Relaxed structures: CoPt4Ni3Si8

In CoPt4Ni3Si8, one Pt atom in 8 (site 1 of 4) was replaced by Fe, Zn or Au. All runs used one cell of 32 atoms, in which the atoms and the lattice relaxed.

CoPt4Ni3Si8 (Pm), relaxed in r2SCAN:
{"group": "Pm", "cell": {"a": 5.328, "b": 3.465, "c": 11.633, "beta": 90.12}, "sites": [["Co", "1a", 0.9981, 0, 0.0893], ["Ni", "1a", 0.4976, 0, 0.6624], ["Ni", "1b", 0.0116, 0.5, 0.9041], ["Ni", "1b", 0.5103, 0.5, 0.8469], ["Pt", "1a", 0.4976, 0, 0.1436], ["Pt", "1a", 0.9974, 0, 0.606], ["Pt", "1b", 0.4917, 0.5, 0.3449], ["Pt", "1b", 0.9922, 0.5, 0.4039], ["Si", "1a", 0.3082, 0, 0.9492], ["Si", "1a", 0.3307, 0, 0.4701], ["Si", "1a", 0.8115, 0, 0.8042], ["Si", "1a", 0.8368, 0, 0.2762], ["Si", "1b", 0.1633, 0.5, 0.1941], ["Si", "1b", 0.1888, 0.5, 0.7225], ["Si", "1b", 0.6668, 0.5, 0.5522], ["Si", "1b", 0.6976, 0.5, 0.0304]]}

CoPt4Ni3Si8 (Pm), relaxed in PBEsol:
{"group": "Pm", "cell": {"a": 5.313, "b": 3.463, "c": 11.554, "beta": 90.1}, "sites": [["Co", "1a", 0.9959, 0, 0.0879], ["Ni", "1a", 0.4952, 0, 0.6638], ["Ni", "1b", 0.0144, 0.5, 0.9048], ["Ni", "1b", 0.5129, 0.5, 0.846], ["Pt", "1a", 0.495, 0, 0.1443], ["Pt", "1a", 0.9948, 0, 0.6054], ["Pt", "1b", 0.4935, 0.5, 0.3441], ["Pt", "1b", 0.9938, 0.5, 0.4048], ["Si", "1a", 0.3093, 0, 0.948], ["Si", "1a", 0.3303, 0, 0.4693], ["Si", "1a", 0.812, 0, 0.8057], ["Si", "1a", 0.8364, 0, 0.2769], ["Si", "1b", 0.1629, 0.5, 0.1923], ["Si", "1b", 0.1895, 0.5, 0.7216], ["Si", "1b", 0.6658, 0.5, 0.5538], ["Si", "1b", 0.6985, 0.5, 0.0313]]}

Fe substituting for Pt (site 1 of 4) in CoPt4Ni3Si8 (Pm), 1 in 8, relaxed in r2SCAN:
32
Lattice="-5.2925 3.4379 0.0115 5.2925 3.4379 -0.0115 0.0245 -3.4379 -11.6093" pbc="T T T"
Si -1.613 0 -11.002
Si 3.704 0 -11.011
Ni -0.036 -1.704 -10.491
Ni -0.036 1.704 -10.491
Ni -2.663 1.735 -9.794
Ni 2.63 1.702 -9.806
Si 1.019 3.438 -9.339
Si 0.939 0 -9.171
Si -0.928 -1.605 -8.323
Si -0.928 1.605 -8.323
Ni -2.613 0 -7.675
Ni 2.686 0 -7.682
Pt 0.014 3.438 -7.05
Fe 0.052 0 -7.033
Si 1.687 1.658 -6.477
Si -3.606 1.78 -6.466
Si -1.664 0 -5.561
Si -1.752 3.438 -5.451
Pt 0.035 1.698 -4.714
Pt 0.035 5.178 -4.714
Pt -2.606 1.682 -4.037
Pt 2.687 1.756 -4.049
Si 0.892 0 -3.227
Si 0.868 3.438 -3.226
Si -0.858 1.718 -2.281
Si -0.858 5.157 -2.281
Pt -2.623 3.438 -1.656
Pt 2.668 3.438 -1.665
Co 0.021 0 -1.043
Co 0.015 3.438 -1.041
Si 1.611 1.723 -0.334
Si 1.611 5.152 -0.334

Fe substituting for Pt (site 1 of 4) in CoPt4Ni3Si8 (Pm), 1 in 8, relaxed in PBEsol:
32
Lattice="-5.284 3.4304 0.0103 5.284 3.4304 -0.0103 0.022 -3.4304 -11.5361" pbc="T T T"
Si -1.62 0 -10.921
Si 3.691 0 -10.928
Ni -0.051 -1.697 -10.43
Ni -0.051 1.697 -10.43
Ni -2.674 1.734 -9.722
Ni 2.61 1.696 -9.732
Si 1.011 3.43 -9.294
Si 0.944 0 -9.126
Si -0.935 -1.602 -8.26
Si -0.935 1.602 -8.26
Ni 2.701 0 -7.653
Ni -2.609 0 -7.643
Fe 0.061 0 -6.983
Pt 0.024 3.43 -6.998
Si 1.686 1.65 -6.454
Si -3.598 1.78 -6.444
Si -1.666 0 -5.528
Si -1.749 3.43 -5.408
Pt 0.028 1.692 -4.693
Pt 0.028 5.169 -4.693
Pt -2.609 1.675 -4.002
Pt 2.675 1.755 -4.013
Si 0.896 0 -3.213
Si 0.867 3.43 -3.213
Si -0.855 1.713 -2.25
Si -0.855 5.148 -2.25
Pt -2.606 3.43 -1.656
Pt 2.676 3.43 -1.662
Co 0.032 0 -1.019
Co 0.025 3.43 -1.019
Si 1.603 1.72 -0.34
Si 1.603 5.141 -0.34

Zn substituting for Pt (site 1 of 4) in CoPt4Ni3Si8 (Pm), 1 in 8, relaxed in r2SCAN:
32
Lattice="-5.3455 3.4711 -0.0039 5.3455 3.4711 0.0039 -0.009 -3.4711 -11.5684" pbc="T T T"
Si -1.677 0 -10.99
Si 3.684 0 -10.953
Ni -0.088 -1.73 -10.466
Ni -0.088 1.73 -10.466
Ni -2.757 1.727 -9.789
Ni 2.589 1.744 -9.785
Si 0.976 0 -9.315
Si 1.006 3.471 -9.309
Si -1.042 -1.762 -8.371
Si -1.042 1.762 -8.371
Ni -2.547 0 -7.657
Ni 2.578 0 -7.636
Pt 0.018 3.471 -7.015
Zn 0.103 0 -6.946
Si -3.504 1.662 -6.389
Si 1.842 1.809 -6.385
Si -1.787 3.471 -5.458
Si -1.76 0 -5.411
Pt 0.042 1.7 -4.718
Pt 0.042 5.242 -4.718
Pt -2.634 1.744 -3.982
Pt 2.711 1.727 -3.978
Si 0.863 0 -3.195
Si 0.871 3.471 -3.212
Si -0.879 1.733 -2.242
Si -0.879 5.209 -2.242
Pt -2.671 3.471 -1.667
Pt 2.677 3.471 -1.652
Co -0.004 0 -1.036
Co 0 3.471 -1.039
Si 1.606 1.737 -0.35
Si 1.606 5.205 -0.35

Zn substituting for Pt (site 1 of 4) in CoPt4Ni3Si8 (Pm), 1 in 8, relaxed in PBEsol:
32
Lattice="-5.3298 3.4718 -0.0028 5.3298 3.4718 0.0028 -0.0067 -3.4718 -11.4782" pbc="T T T"
Si -1.675 0 -10.886
Si 3.667 0 -10.854
Ni -0.101 -1.731 -10.392
Ni -0.101 1.731 -10.392
Ni -2.758 1.729 -9.697
Ni 2.572 1.743 -9.694
Si 0.976 0 -9.266
Si 1.001 3.472 -9.256
Si -1.035 -1.756 -8.288
Si -1.035 1.756 -8.288
Ni -2.537 0 -7.618
Ni 2.591 0 -7.593
Pt 0.031 3.472 -6.953
Zn 0.122 0 -6.887
Si -3.488 1.664 -6.36
Si 1.842 1.807 -6.357
Si -1.753 0 -5.367
Si -1.779 3.472 -5.403
Pt 0.033 1.7 -4.694
Pt 0.033 5.244 -4.694
Pt -2.636 1.742 -3.942
Pt 2.694 1.73 -3.939
Si 0.862 0 -3.178
Si 0.868 3.472 -3.198
Si -0.875 1.733 -2.202
Si -0.875 5.21 -2.202
Pt -2.649 3.472 -1.661
Pt 2.683 3.472 -1.649
Co 0.008 0 -1.01
Co 0.012 3.472 -1.014
Si 1.598 1.738 -0.358
Si 1.598 5.206 -0.358

Au substituting for Pt (site 1 of 4) in CoPt4Ni3Si8 (Pm), 1 in 8, relaxed in r2SCAN:
32
Lattice="-5.3493 3.4719 0.002 5.3493 3.4719 -0.002 0.0039 -3.4719 -11.6472" pbc="T T T"
Si -1.649 0 -11.068
Si 3.698 0 -11.061
Ni -0.062 -1.737 -10.534
Ni -0.062 1.737 -10.534
Ni -2.737 1.724 -9.879
Ni 2.612 1.747 -9.881
Si 1.05 0 -9.431
Si 1.012 3.472 -9.366
Si -1.037 -1.784 -8.444
Si -1.038 1.784 -8.444
Ni -2.641 0 -7.718
Ni 2.67 0 -7.705
Au 0.031 0 -7.055
Pt 0.018 3.472 -7.052
Si -3.524 1.69 -6.405
Si 1.826 1.782 -6.407
Si -1.77 3.472 -5.478
Si -1.78 0 -5.42
Pt 0.049 1.734 -4.7
Pt 0.049 5.21 -4.7
Pt 2.723 1.719 -4.001
Pt -2.626 1.753 -3.999
Si 0.868 0 -3.209
Si 0.876 3.472 -3.212
Si -0.876 1.735 -2.249
Si -0.876 5.209 -2.249
Pt -2.664 3.472 -1.674
Pt 2.683 3.472 -1.677
Co 0.005 0 -1.04
Co 0.008 3.472 -1.041
Si 1.613 1.735 -0.363
Si 1.613 5.209 -0.363

Au substituting for Pt (site 1 of 4) in CoPt4Ni3Si8 (Pm), 1 in 8, relaxed in PBEsol:
32
Lattice="-5.3343 3.4682 0.0019 5.3343 3.4682 -0.0019 0.0037 -3.4682 -11.5692" pbc="T T T"
Si -1.649 0 -10.979
Si 3.681 0 -10.974
Ni -0.077 -1.737 -10.472
Ni -0.077 1.737 -10.472
Ni -2.743 1.723 -9.801
Ni 2.591 1.745 -9.803
Si 1.039 0 -9.384
Si 1.006 3.468 -9.319
Si -1.035 -1.779 -8.376
Si -1.035 1.779 -8.376
Ni -2.62 0 -7.685
Ni 2.673 0 -7.67
Au 0.046 0 -6.999
Pt 0.031 3.468 -6.998
Si -3.508 1.689 -6.381
Si 1.826 1.779 -6.383
Si -1.772 0 -5.376
Si -1.763 3.468 -5.434
Pt 0.04 1.733 -4.68
Pt 0.04 5.204 -4.68
Pt 2.705 1.718 -3.965
Pt -2.629 1.751 -3.963
Si 0.867 0 -3.195
Si 0.875 3.468 -3.199
Si -0.872 1.733 -2.214
Si -0.872 5.203 -2.214
Pt -2.643 3.468 -1.671
Pt 2.69 3.468 -1.674
Co 0.016 0 -1.017
Co 0.02 3.468 -1.016
Si 1.604 1.733 -0.37
Si 1.604 5.204 -0.37
